Relaxed structures: CuNi3Sn2Sb

One point defect at a time was put into CuNi3Sn2Sb: Cu vacancy; Ni-on-Sn antisite (6-fold site). The perfect cell has 35 atoms. Its lattice was held, and the atoms relaxed.

CuNi3Sn2Sb (Cm), relaxed in r2SCAN:
{"group": "Cm", "cell": {"a": 11.951, "b": 4.004, "c": 5.128, "beta": 108.05}, "sites": [["Cu", "2a", 0.1852, 0, 0.8066], ["Ni", "2a", 0.0027, 0, 0.0251], ["Ni", "2a", 0.2103, 0, 0.3227], ["Ni", "2a", 0.294, 0.5, 0.6436], ["Sb", "2a", 0.0778, 0.5, 0.3607], ["Sn", "2a", 0.303, 0.5, 0.1386], ["Sn", "2a", 0.4269, 0, 0.7027]]}

CuNi3Sn2Sb (Cm), relaxed in r2SCAN+rVV10:
{"group": "Cm", "cell": {"a": 11.888, "b": 3.986, "c": 5.109, "beta": 108.06}, "sites": [["Cu", "2a", 0.184, 0, 0.8057], ["Ni", "2a", 0.0032, 0, 0.0249], ["Ni", "2a", 0.2107, 0, 0.3231], ["Ni", "2a", 0.2939, 0.5, 0.6438], ["Sb", "2a", 0.0774, 0.5, 0.3604], ["Sn", "2a", 0.3035, 0.5, 0.139], ["Sn", "2a", 0.4273, 0, 0.703]]}

A neutral Cu vacancy in CuNi3Sn2Sb (Cm), 35-atom cell, relaxed in r2SCAN:
34
Lattice="-5.9732 6.0054 0.1637 -4.5185 -6.0054 -4.7533 -7.428 -2.0018 5.0807" pbc="T T T"
Ni -10.478 0.013 -4.448
Sn -7.047 -2.028 -4.009
Ni -8.449 -4.024 -3.069
Ni -8.404 -0.008 -3.121
Sb -4.083 -4.015 -2.983
Sb -10.059 -1.999 -2.839
Ni -7.907 -6.021 -1.519
Ni -7.875 -2.048 -1.549
Ni -7.885 2.055 -1.541
Sn -6.391 -4.031 -1.256
Sn -6.473 0.012 -1.281
Sn -12.37 -2.017 -1.112
Cu -3.443 -2.025 -0.843
Cu -9.432 -3.968 -0.684
Cu -15.412 -2.011 -0.546
Ni -6.001 -1.981 0.28
Ni -5.996 2.008 0.293
Ni -11.933 -4.024 0.465
Ni -12.012 -0.018 0.502
Sn -8.612 -1.883 0.839
Sn -2.54 -0.013 0.754
Sn -8.583 1.904 0.858
Sn -14.53 0.022 1.061
Ni -9.892 -3.965 1.839
Ni -9.894 3.992 1.824
Ni -9.939 0.004 1.935
Sb -5.564 -0.003 1.898
Sb -11.558 -2 2.107
Sb -11.539 2.012 2.058
Ni -9.366 -2.001 3.406
Ni -9.365 2.01 3.396
Sn -7.858 0.001 3.656
Sn -13.812 2.03 3.812
Cu -10.938 -0.009 4.266

A neutral Cu vacancy in CuNi3Sn2Sb (Cm), 35-atom cell, relaxed in PBEsol:
34
Lattice="-5.9177 5.9651 0.1669 -4.4735 -5.9651 -4.7394 -7.3619 -1.9884 5.0733" pbc="T T T"
Ni -10.358 0.015 -4.442
Sn -6.957 -2.017 -3.989
Ni -8.315 -0.008 -3.097
Ni -8.363 -3.998 -3.046
Sb -4.053 -3.986 -2.988
Sb -9.972 -1.985 -2.839
Ni -7.842 -5.983 -1.51
Ni -7.808 -2.034 -1.54
Ni -7.821 2.041 -1.532
Sn -6.401 0.013 -1.267
Sn -6.322 -4.006 -1.245
Sn -12.243 -2.005 -1.097
Cu -3.456 -2.008 -0.842
Cu -9.381 -3.943 -0.681
Cu -15.307 -2 -0.537
Ni -5.925 -1.972 0.271
Ni -5.927 1.996 0.289
Ni -11.802 -3.996 0.459
Ni -11.879 -0.02 0.5
Sn -8.513 -1.87 0.848
Sn -2.497 -0.012 0.759
Sn -8.487 1.892 0.868
Sn -14.376 0.022 1.071
Ni -9.796 3.966 1.838
Ni -9.792 -3.938 1.852
Ni -9.849 0.005 1.947
Sb -5.524 -0.004 1.885
Sb -11.464 -1.992 2.098
Sb -11.447 2.002 2.051
Ni -9.293 -1.987 3.405
Ni -9.292 1.997 3.396
Sn -7.779 0.002 3.654
Sn -13.678 2.017 3.819
Cu -10.877 -0.007 4.26

A neutral Cu vacancy in CuNi3Sn2Sb (Cm), 35-atom cell, relaxed in r2SCAN+rVV10:
34
Lattice="-5.9419 5.979 0.1649 -4.4933 -5.979 -4.7345 -7.3905 -1.993 5.0644" pbc="T T T"
Ni -10.417 0.013 -4.43
Sn -7.003 -2.019 -3.991
Ni -8.4 -4.007 -3.054
Ni -8.355 -0.008 -3.102
Sb -4.065 -3.998 -2.97
Sb -10.009 -1.988 -2.824
Ni -7.867 -5.995 -1.511
Ni -7.834 -2.038 -1.54
Ni -7.844 2.045 -1.533
Sn -6.432 0.012 -1.271
Sn -6.353 -4.014 -1.249
Sn -12.3 -2.009 -1.104
Cu -3.442 -2.014 -0.844
Cu -9.397 -3.953 -0.684
Cu -15.347 -2.003 -0.543
Ni -5.965 -1.974 0.28
Ni -5.962 2 0.295
Ni -11.865 -4.006 0.465
Ni -11.939 -0.02 0.501
Sn -8.563 -1.874 0.838
Sn -2.522 -0.012 0.753
Sn -8.535 1.895 0.858
Sn -14.447 0.021 1.062
Ni -9.835 -3.948 1.837
Ni -9.838 3.974 1.822
Ni -9.886 0.005 1.93
Sb -5.539 -0.003 1.894
Sb -11.502 -1.993 2.103
Sb -11.484 2.004 2.054
Ni -9.32 -1.992 3.396
Ni -9.319 2.001 3.387
Sn -7.815 0.001 3.646
Sn -13.737 2.022 3.805
Cu -10.895 -0.008 4.249

A neutral Ni-on-Sn antisite (6-fold site) in CuNi3Sn2Sb (Cm), 35-atom cell, relaxed in r2SCAN:
35
Lattice="-5.9732 6.0054 0.1637 -4.5185 -6.0054 -4.7533 -7.428 -2.0018 5.0807" pbc="T T T"
Ni -10.459 0 -4.454
Sn -7.012 -1.972 -3.947
Ni -8.448 -4.019 -3.075
Sb -4.104 -4.008 -2.99
Ni -8.413 -0.016 -3.027
Sb -10.079 -2.057 -2.906
Ni -7.96 -6.022 -1.522
Ni -7.906 -1.963 -1.52
Ni -7.887 1.954 -1.518
Ni -6.416 -0.009 -1.394
Sn -6.442 -4.02 -1.269
Sn -12.374 -2.004 -1.096
Cu -3.525 -1.979 -0.857
Cu -9.465 -4.031 -0.671
Cu -9.284 0.014 -0.658
Cu -15.423 -2.012 -0.514
Ni -6.028 -1.946 0.175
Ni -5.992 1.942 0.16
Ni -11.927 -3.972 0.483
Ni -11.944 -0.03 0.481
Sn -2.506 -0.006 0.769
Sn -8.61 -1.991 0.892
Sn -8.513 2.011 0.915
Sn -14.467 -0.045 1.12
Sb -5.581 0.002 1.753
Ni -9.906 4.01 1.831
Ni -9.912 -3.994 1.868
Ni -9.942 0.015 1.881
Sb -11.543 2.055 2.029
Sb -11.701 -1.997 2.322
Ni -9.374 -1.972 3.399
Ni -9.379 1.997 3.422
Sn -7.82 0.015 3.641
Sn -13.845 2.015 3.786
Cu -10.937 0.003 4.249

A neutral Ni-on-Sn antisite (6-fold site) in CuNi3Sn2Sb (Cm), 35-atom cell, relaxed in PBEsol:
35
Lattice="-5.9177 5.9651 0.1669 -4.4735 -5.9651 -4.7394 -7.3619 -1.9884 5.0733" pbc="T T T"
Ni -10.33 0.003 -4.444
Sn -6.924 -1.961 -3.927
Ni -8.363 -3.994 -3.053
Sb -4.072 -3.976 -2.99
Ni -8.32 -0.013 -2.989
Sb -9.993 -2.045 -2.905
Ni -7.905 -5.987 -1.516
Ni -7.843 -1.949 -1.511
Ni -7.818 1.938 -1.51
Ni -6.352 -0.014 -1.353
Sn -6.379 -4.001 -1.261
Sn -12.248 -1.989 -1.08
Cu -3.522 -1.967 -0.853
Cu -9.414 -4.006 -0.67
Cu -9.279 0.017 -0.651
Cu -15.314 -1.999 -0.502
Ni -5.917 1.933 0.145
Ni -5.958 -1.943 0.163
Ni -11.794 -3.941 0.48
Ni -11.8 -0.032 0.469
Sn -2.457 -0.008 0.775
Sn -8.518 -1.974 0.897
Sn -8.413 1.994 0.922
Sn -14.309 -0.041 1.129
Sb -5.541 -0.001 1.718
Ni -9.81 3.98 1.842
Ni -9.811 -3.966 1.886
Ni -9.841 0.017 1.9
Sb -11.446 2.039 2.015
Sb -11.61 -1.982 2.32
Ni -9.295 -1.952 3.399
Ni -9.304 1.985 3.422
Sn -7.725 0.019 3.64
Sn -13.707 2.008 3.788
Cu -10.861 0.006 4.246

A neutral Ni-on-Sn antisite (6-fold site) in CuNi3Sn2Sb (Cm), 35-atom cell, relaxed in r2SCAN+rVV10:
35
Lattice="-5.9419 5.979 0.1649 -4.4933 -5.979 -4.7345 -7.3905 -1.993 5.0644" pbc="T T T"
Ni -10.395 0 -4.436
Sn -6.969 -1.964 -3.93
Ni -8.398 -4.001 -3.06
Sb -4.085 -3.99 -2.977
Ni -8.363 -0.015 -3.008
Sb -10.029 -2.048 -2.892
Ni -7.92 -5.996 -1.513
Ni -7.865 -1.952 -1.511
Ni -7.845 1.942 -1.509
Ni -6.377 -0.01 -1.376
Sn -6.405 -4.003 -1.262
Sn -12.304 -1.995 -1.089
Cu -3.517 -1.972 -0.856
Cu -9.429 -4.012 -0.671
Cu -9.277 0.014 -0.657
Cu -15.358 -2.002 -0.51
Ni -5.99 -1.937 0.174
Ni -5.954 1.932 0.158
Ni -11.858 -3.952 0.484
Ni -11.871 -0.03 0.478
Sn -2.486 -0.006 0.768
Sn -8.559 -1.98 0.892
Sn -8.463 1.998 0.916
Sn -14.384 -0.044 1.121
Sb -5.555 0.001 1.748
Ni -9.851 3.992 1.829
Ni -9.854 -3.977 1.866
Ni -9.886 0.015 1.88
Sb -11.486 2.046 2.024
Sb -11.644 -1.988 2.315
Ni -9.327 -1.962 3.391
Ni -9.332 1.988 3.413
Sn -7.772 0.016 3.631
Sn -13.769 2.006 3.777
Cu -10.892 0.004 4.233
